Relaxed structures: AlGa2N3

Films of AlGa2N3 with (100) faces were cut to different thicknesses. Each has the bulk's composition, and bare surfaces. Indices refer to the conventional cell of the ordered crystal (Imm2). On the cubic axes of the simpler crystal in which Ga and Al aren't told apart, (100) is of the type {110}. The in-plane lattice was held at the bulk's, and all atoms relaxed.

The (100) surface of AlGa2N3 (Imm2), 4.7 Å film, relaxed in r2SCAN:
18
Lattice="9.4524 0 0 0 4.4513 0 0 0 16.1538" pbc="T T F"
N 3.19 3.233 6.468
N 6.263 3.233 6.468
N 0 3.32 6.513
Al 4.726 2.341 6.67
Ga 1.575 2.383 6.657
Ga 7.877 2.383 6.657
N 1.547 1.014 8.077
N 7.905 1.014 8.077
N 4.726 1.074 8.077
Al 0 4.41 8.077
Ga 3.151 4.39 8.077
Ga 6.302 4.39 8.077
Al 4.726 2.341 9.484
Ga 1.575 2.383 9.497
Ga 7.877 2.383 9.497
N 0 3.32 9.64
N 3.19 3.233 9.686
N 6.263 3.233 9.686

The (100) surface of AlGa2N3 (Imm2), 4.7 Å film, relaxed in PBEsol:
18
Lattice="9.4584 0 0 0 4.453 0 0 0 16.1538" pbc="T T F"
N 3.19 3.242 6.455
N 6.268 3.242 6.455
N 0 3.324 6.499
Al 4.729 2.341 6.671
Ga 1.577 2.385 6.662
Ga 7.882 2.385 6.662
N 1.551 1.011 8.077
N 7.907 1.011 8.077
N 4.729 1.065 8.077
Al 0 4.405 8.077
Ga 3.154 4.384 8.077
Ga 6.305 4.384 8.077
Al 4.729 2.341 9.482
Ga 1.577 2.385 9.492
Ga 7.882 2.385 9.492
N 3.19 3.242 9.699
N 6.268 3.242 9.699
N 0 3.324 9.655

The (100) surface of AlGa2N3 (Imm2), 6.3 Å film, relaxed in r2SCAN:
24
Lattice="9.4524 0 0 0 4.4513 0 0 0 17.7307" pbc="T T F"
N 3.185 3.242 6.48
N 6.267 3.242 6.48
N 0 3.314 6.531
Ga 1.575 2.388 6.711
Al 4.726 2.371 6.72
Ga 7.877 2.388 6.711
Al 0 4.421 8.02
Ga 3.154 4.422 8.004
Ga 6.298 4.422 8.004
N 1.542 1.033 8.071
N 7.911 1.033 8.071
N 4.726 1.11 8.077
Ga 1.572 2.196 9.727
Al 4.726 2.195 9.71
Ga 7.88 2.196 9.727
N 0 3.336 9.654
N 3.185 3.258 9.66
N 6.268 3.258 9.66
Al 0 0.145 11.011
Ga 3.151 0.163 11.02
Ga 6.302 0.163 11.02
N 4.726 1.089 11.2
N 1.541 1.016 11.25
N 7.912 1.016 11.25

The (100) surface of AlGa2N3 (Imm2), 6.3 Å film, relaxed in PBEsol:
24
Lattice="9.4584 0 0 0 4.453 0 0 0 17.7307" pbc="T T F"
N 0 3.319 6.515
N 3.186 3.252 6.468
N 6.273 3.252 6.468
Ga 1.577 2.392 6.715
Al 4.729 2.372 6.723
Ga 7.882 2.392 6.715
Al 0 4.418 8.019
Ga 3.156 4.418 8.005
Ga 6.302 4.418 8.005
N 1.545 1.031 8.07
N 7.913 1.031 8.07
N 4.729 1.104 8.079
Ga 1.573 2.192 9.726
Al 4.729 2.191 9.712
Ga 7.886 2.192 9.726
N 0 3.33 9.652
N 3.184 3.257 9.661
N 6.274 3.257 9.661
Al 0 0.146 11.008
Ga 3.152 0.165 11.015
Ga 6.306 0.165 11.015
N 4.729 1.092 11.216
N 1.544 1.025 11.262
N 7.915 1.025 11.262

The (100) surface of AlGa2N3 (Imm2), 7.9 Å film, relaxed in r2SCAN:
30
Lattice="9.4524 0 0 0 4.4513 0 0 0 19.3076" pbc="T T F"
N 0 3.329 6.534
N 3.187 3.252 6.478
N 6.265 3.252 6.478
Ga 1.577 2.404 6.695
Al 4.726 2.376 6.709
Ga 7.876 2.404 6.695
Al 0 4.425 8.046
Ga 3.155 4.417 8.03
Ga 6.298 4.417 8.03
N 1.543 1.039 8.063
N 7.909 1.039 8.063
N 4.726 1.111 8.074
Ga 1.569 2.201 9.654
Al 4.726 2.185 9.654
Ga 7.883 2.201 9.654
N 3.191 3.283 9.654
N 6.262 3.283 9.654
N 0 3.375 9.654
N 1.543 1.039 11.245
N 7.909 1.039 11.245
N 4.726 1.111 11.234
Al 0 4.425 11.262
Ga 3.155 4.417 11.277
Ga 6.298 4.417 11.277
Ga 1.577 2.404 12.613
Al 4.726 2.376 12.599
Ga 7.876 2.404 12.613
N 0 3.329 12.773
N 3.187 3.252 12.83
N 6.265 3.252 12.83

The (100) surface of AlGa2N3 (Imm2), 7.9 Å film, relaxed in PBEsol:
30
Lattice="9.4584 0 0 0 4.453 0 0 0 19.3076" pbc="T T F"
N 0 3.335 6.519
N 3.187 3.263 6.464
N 6.271 3.263 6.464
Ga 1.578 2.408 6.7
Al 4.729 2.379 6.71
Ga 7.88 2.408 6.7
Al 0 4.423 8.044
Ga 3.157 4.414 8.029
Ga 6.301 4.414 8.029
N 1.547 1.038 8.062
N 7.911 1.038 8.062
N 4.729 1.105 8.072
Ga 1.57 2.198 9.654
Al 4.729 2.183 9.654
Ga 7.888 2.198 9.654
N 3.19 3.284 9.654
N 6.268 3.284 9.654
N 0 3.371 9.654
N 1.547 1.038 11.246
N 7.911 1.038 11.246
N 4.729 1.105 11.235
Al 0 4.423 11.264
Ga 3.157 4.414 11.279
Ga 6.301 4.414 11.279
Ga 1.578 2.408 12.608
Al 4.729 2.379 12.598
Ga 7.88 2.408 12.608
N 0 3.335 12.788
N 3.187 3.263 12.843
N 6.271 3.263 12.843

The (100) surface of AlGa2N3 (Imm2), 9.5 Å film, relaxed in r2SCAN:
36
Lattice="9.4524 0 0 0 4.4513 0 0 0 20.8845" pbc="T T F"
N 0 3.334 6.536
N 3.187 3.257 6.48
N 6.265 3.257 6.48
Ga 1.576 2.408 6.7
Al 4.726 2.382 6.714
Ga 7.876 2.408 6.7
Al 0 4.433 8.042
Ga 3.154 4.428 8.022
Ga 6.298 4.428 8.022
N 1.543 1.046 8.065
N 7.91 1.046 8.065
N 4.726 1.12 8.079
N 3.189 3.285 9.647
N 6.264 3.285 9.647
Ga 1.568 2.2 9.673
Al 4.726 2.193 9.673
Ga 7.884 2.2 9.673
N 0 3.37 9.651
N 1.538 1.059 11.237
N 4.726 1.144 11.234
N 7.915 1.059 11.237
Al 0 4.418 11.212
Ga 3.158 4.425 11.212
Ga 6.295 4.425 11.212
Al 4.726 2.207 12.842
N 0 3.345 12.805
N 3.183 3.271 12.82
N 6.269 3.271 12.82
Ga 1.572 2.203 12.863
Ga 7.88 2.203 12.863
Al 0 0.157 14.17
Ga 3.15 0.182 14.185
Ga 6.302 0.182 14.185
N 4.726 1.109 14.348
N 1.539 1.031 14.404
N 7.913 1.031 14.404

The (100) surface of AlGa2N3 (Imm2), 9.5 Å film, relaxed in PBEsol:
36
Lattice="9.4584 0 0 0 4.453 0 0 0 20.8845" pbc="T T F"
N 0 3.34 6.519
N 3.187 3.268 6.467
N 6.271 3.268 6.467
Ga 1.577 2.413 6.703
Al 4.729 2.386 6.715
Ga 7.881 2.413 6.703
Al 0 4.431 8.039
Ga 3.157 4.426 8.021
Ga 6.302 4.426 8.021
N 1.546 1.045 8.062
N 7.912 1.045 8.062
N 4.729 1.114 8.078
N 3.188 3.285 9.647
N 6.27 3.285 9.647
N 0 3.365 9.649
Ga 1.57 2.198 9.671
Al 4.729 2.191 9.672
Ga 7.889 2.198 9.671
N 1.541 1.059 11.237
N 4.729 1.139 11.236
N 7.917 1.059 11.237
Al 0 4.417 11.212
Ga 3.16 4.424 11.213
Ga 6.299 4.424 11.213
Al 4.729 2.204 12.845
N 0 3.341 12.806
N 3.183 3.271 12.822
N 6.276 3.271 12.822
Ga 1.573 2.2 12.864
Ga 7.886 2.2 12.864
Al 0 0.159 14.169
Ga 3.152 0.187 14.181
Ga 6.307 0.187 14.181
N 1.542 1.041 14.418
N 7.917 1.041 14.418
N 4.729 1.114 14.365
